Relaxed structures: Zr4C2TeSe

In Zr4C2TeSe, every Zr atom was replaced by Ti, Sn or Hf. Each began in the structure of Zr4C2TeSe, and the atoms and the lattice relaxed within its symmetry.

Zr4C2TeSe (P-6m2), relaxed in PBEsol (our DFT code):
{"group": "P-6m2", "cell": {"a": 3.473, "c": 12.858}, "sites": [["C", "2h", "1/3", "2/3", 0.2592], ["Se", "1b", 0, 0, 0.5], ["Te", "1e", "2/3", "1/3", 0], ["Zr", "2g", 0, 0, 0.1663], ["Zr", "2i", "2/3", "1/3", 0.3513]]}

Zr4C2TeSe (P-6m2), relaxed in N12 (VASP):
{"group": "P-6m2", "cell": {"a": 3.446, "c": 12.828}, "sites": [["C", "2h", "1/3", "2/3", 0.2589], ["Se", "1b", 0, 0, 0.5], ["Te", "1e", "2/3", "1/3", 0], ["Zr", "2g", 0, 0, 0.1657], ["Zr", "2i", "2/3", "1/3", 0.351]]}

Zr4C2TeSe (P-6m2), relaxed in r2SCAN+rVV10 (VASP):
{"group": "P-6m2", "cell": {"a": 3.514, "c": 12.914}, "sites": [["C", "2h", "1/3", "2/3", 0.2593], ["Se", "1b", 0, 0, 0.5], ["Te", "1e", "2/3", "1/3", 0], ["Zr", "2g", 0, 0, 0.1665], ["Zr", "2i", "2/3", "1/3", 0.3505]]}

Zr4C2TeSe (P-6m2), relaxed in HSE06 (our DFT code):
{"group": "P-6m2", "cell": {"a": 3.497, "c": 12.884}, "sites": [["C", "2h", "1/3", "2/3", 0.2592], ["Se", "1b", 0, 0, 0.5], ["Te", "1e", "2/3", "1/3", 0], ["Zr", "2g", 0, 0, 0.1663], ["Zr", "2i", "2/3", "1/3", 0.3502]]}

Ti4C2TeSe (P-6m2), relaxed in PBEsol (our DFT code):
{"group": "P-6m2", "cell": {"a": 3.27, "c": 11.954}, "sites": [["C", "2h", "1/3", "2/3", 0.2598], ["Se", "1b", 0, 0, 0.5], ["Te", "1e", "2/3", "1/3", 0], ["Ti", "2g", 0, 0, 0.1721], ["Ti", "2i", "2/3", "1/3", 0.3497]]}

Ti4C2TeSe (P-6m2), relaxed in N12 (VASP):
{"group": "P-6m2", "cell": {"a": 3.242, "c": 11.869}, "sites": [["C", "2h", "1/3", "2/3", 0.2596], ["Se", "1b", 0, 0, 0.5], ["Te", "1e", "2/3", "1/3", 0], ["Ti", "2g", 0, 0, 0.1713], ["Ti", "2i", "2/3", "1/3", 0.3494]]}

Ti4C2TeSe (P-6m2), relaxed in r2SCAN+rVV10 (VASP):
{"group": "P-6m2", "cell": {"a": 3.303, "c": 12.015}, "sites": [["C", "2h", "1/3", "2/3", 0.2598], ["Se", "1b", 0, 0, 0.5], ["Te", "1e", "2/3", "1/3", 0], ["Ti", "2g", 0, 0, 0.172], ["Ti", "2i", "2/3", "1/3", 0.3494]]}

Ti4C2TeSe (P-6m2), relaxed in HSE06 (our DFT code):
{"group": "P-6m2", "cell": {"a": 3.282, "c": 11.965}, "sites": [["C", "2h", "1/3", "2/3", 0.2596], ["Se", "1b", 0, 0, 0.5], ["Te", "1e", "2/3", "1/3", 0], ["Ti", "2g", 0, 0, 0.172], ["Ti", "2i", "2/3", "1/3", 0.3489]]}

Sn4C2TeSe (P-6m2), relaxed in PBEsol (our DFT code):
{"group": "P-6m2", "cell": {"a": 3.659, "c": 13.663}, "sites": [["C", "2h", "1/3", "2/3", 0.26], ["Se", "1b", 0, 0, 0.5], ["Sn", "2g", 0, 0, 0.1665], ["Sn", "2i", "2/3", "1/3", 0.3543], ["Te", "1e", "2/3", "1/3", 0]]}

Sn4C2TeSe (P-6m2), relaxed in N12 (VASP) (doubtful: it relaxed to a cell whose proportions differ from the given one's by over 8%):
{"group": "P-6m2", "cell": {"a": 3.554, "c": 14.224}, "sites": [["C", "2h", "1/3", "2/3", 0.2783], ["Se", "1b", 0, 0, 0.5], ["Sn", "2g", 0, 0, 0.1742], ["Sn", "2i", "2/3", "1/3", 0.3582], ["Te", "1e", "2/3", "1/3", 0]]}

Sn4C2TeSe (P-6m2), relaxed in r2SCAN+rVV10 (VASP):
{"group": "P-6m2", "cell": {"a": 3.71, "c": 13.439}, "sites": [["C", "2h", "1/3", "2/3", 0.2573], ["Se", "1b", 0, 0, 0.5], ["Sn", "2g", 0, 0, 0.163], ["Sn", "2i", "2/3", "1/3", 0.3527], ["Te", "1e", "2/3", "1/3", 0]]}

Sn4C2TeSe (P-6m2), relaxed in HSE06 (our DFT code):
{"group": "P-6m2", "cell": {"a": 3.707, "c": 13.419}, "sites": [["C", "2h", "1/3", "2/3", 0.2561], ["Se", "1b", 0, 0, 0.5], ["Sn", "2g", 0, 0, 0.162], ["Sn", "2i", "2/3", "1/3", 0.352], ["Te", "1e", "2/3", "1/3", 0]]}

Hf4C2TeSe (P-6m2), relaxed in PBEsol (our DFT code):
{"group": "P-6m2", "cell": {"a": 3.438, "c": 12.702}, "sites": [["C", "2h", "1/3", "2/3", 0.2592], ["Hf", "2g", 0, 0, 0.1672], ["Hf", "2i", "2/3", "1/3", 0.3502], ["Se", "1b", 0, 0, 0.5], ["Te", "1e", "2/3", "1/3", 0]]}

Hf4C2TeSe (P-6m2), relaxed in N12 (VASP):
{"group": "P-6m2", "cell": {"a": 3.4, "c": 12.642}, "sites": [["C", "2h", "1/3", "2/3", 0.2591], ["Hf", "2g", 0, 0, 0.1668], ["Hf", "2i", "2/3", "1/3", 0.3502], ["Se", "1b", 0, 0, 0.5], ["Te", "1e", "2/3", "1/3", 0]]}

Hf4C2TeSe (P-6m2), relaxed in r2SCAN+rVV10 (VASP):
{"group": "P-6m2", "cell": {"a": 3.465, "c": 12.713}, "sites": [["C", "2h", "1/3", "2/3", 0.2595], ["Hf", "2g", 0, 0, 0.1675], ["Hf", "2i", "2/3", "1/3", 0.3494], ["Se", "1b", 0, 0, 0.5], ["Te", "1e", "2/3", "1/3", 0]]}

Hf4C2TeSe (P-6m2), relaxed in HSE06 (our DFT code):
{"group": "P-6m2", "cell": {"a": 3.467, "c": 12.767}, "sites": [["C", "2h", "1/3", "2/3", 0.2592], ["Hf", "2g", 0, 0, 0.1671], ["Hf", "2i", "2/3", "1/3", 0.3493], ["Se", "1b", 0, 0, 0.5], ["Te", "1e", "2/3", "1/3", 0]]}

Ti4C2TeSe (P-6m2), held on the lattice of Zr4C2TeSe, relaxed in r2SCAN (our DFT code):
{"group": "P-6m2", "cell": {"a": 3.521, "c": 12.934}, "sites": [["C", "2h", "1/3", "2/3", 0.2623], ["Se", "1b", 0, 0, 0.5], ["Te", "1e", "2/3", "1/3", 0], ["Ti", "2g", 0, 0, 0.183], ["Ti", "2i", "2/3", "1/3", 0.348]]}

Ti4C2TeSe (P-6m2), held on the lattice of Zr4C2TeSe, relaxed in PBEsol (our DFT code):
{"group": "P-6m2", "cell": {"a": 3.473, "c": 12.858}, "sites": [["C", "2h", "1/3", "2/3", 0.2626], ["Se", "1b", 0, 0, 0.5], ["Te", "1e", "2/3", "1/3", 0], ["Ti", "2g", 0, 0, 0.1825], ["Ti", "2i", "2/3", "1/3", 0.3482]]}

Ti4C2TeSe (P-6m2), held on the lattice of Zr4C2TeSe, relaxed in N12 (VASP):
{"group": "P-6m2", "cell": {"a": 3.446, "c": 12.827}, "sites": [["C", "2h", "1/3", "2/3", 0.2628], ["Se", "1b", 0, 0, 0.5], ["Te", "1e", "2/3", "1/3", 0], ["Ti", "2g", 0, 0, 0.1833], ["Ti", "2i", "2/3", "1/3", 0.3477]]}

Ti4C2TeSe (P-6m2), held on the lattice of Zr4C2TeSe, relaxed in r2SCAN+rVV10 (VASP):
{"group": "P-6m2", "cell": {"a": 3.514, "c": 12.914}, "sites": [["C", "2h", "1/3", "2/3", 0.2621], ["Se", "1b", 0, 0, 0.5], ["Te", "1e", "2/3", "1/3", 0], ["Ti", "2g", 0, 0, 0.182], ["Ti", "2i", "2/3", "1/3", 0.348]]}

Ti4C2TeSe (P-6m2), held on the lattice of Zr4C2TeSe, relaxed in HSE06 (our DFT code):
{"group": "P-6m2", "cell": {"a": 3.497, "c": 12.883}, "sites": [["C", "2h", "1/3", "2/3", 0.2624], ["Se", "1b", 0, 0, 0.5], ["Te", "1e", "2/3", "1/3", 0], ["Ti", "2g", 0, 0, 0.1834], ["Ti", "2i", "2/3", "1/3", 0.3476]]}
